Relaxed structures: InGa3Se2S2

The amount of Ge in InGa3Se2S2 was varied, by putting it in place of one Ga atom (next to 1 Ga and 3 S) in cells of 32 and 16 atoms. In each cell the atoms and the lattice relaxed.

Ge substituting for Ga (next to 1 Ga and 3 S) in InGa3Se2S2 (P3m1), 8.33% Ge, spin-polarized, relaxed in PBE+D3(BJ) (GPAW):
{"group": "P3m1", "cell": {"a": 7.536, "c": 15.948}, "sites": [["Ga", "1a", 0, 0, 0.1736], ["Ga", "1b", "1/3", "2/3", 0.8395], ["Ga", "3d", 0.0011, 0.5005, 0.3273], ["Ga", "3d", 0.0012, 0.5006, 0.1737], ["Ga", "3d", 0.3332, 0.1666, 0.8393], ["Ge", "1a", 0, 0, 0.3355], ["In", "1b", "1/3", "2/3", 0.6755], ["In", "3d", 0.3337, 0.1669, 0.6753], ["S", "1a", 0, 0, 0.9038], ["S", "1b", "1/3", "2/3", 0.3924], ["S", "3d", 0.3443, 0.1722, 0.3935], ["S", "3d", 0.5001, 0.0003, 0.9039], ["Se", "1a", 0, 0, 0.586], ["Se", "1b", "1/3", "2/3", 0.0986], ["Se", "3d", 0.0003, 0.5002, 0.5859], ["Se", "3d", 0.3342, 0.1671, 0.0995]]}

Ge substituting for Ga (next to 1 Ga and 3 S) in InGa3Se2S2 (P3m1), 16.7% Ge, relaxed in PBE+D3(BJ) (GPAW):
16
Lattice="1.8942 0 3.2808 1.8942 0 -3.2808 0 31.5936 0" pbc="T T T"
Se 1.894 1.585 -1.094
S 1.894 6.225 -1.094
In 1.894 10.628 -1.094
Ga 1.894 13.246 -1.094
Se 1.894 17.347 -1.094
S 1.894 21.991 -1.094
In 1.894 26.462 -1.094
Ga 1.894 29.079 -1.094
Ga 1.894 2.766 1.094
Ge 1.894 5.294 1.094
Se 1.894 9.209 1.094
S 1.894 14.261 1.094
Ga 1.894 18.524 1.094
Ga 1.894 20.981 1.094
Se 1.894 25.05 1.094
S 1.894 30.102 1.094
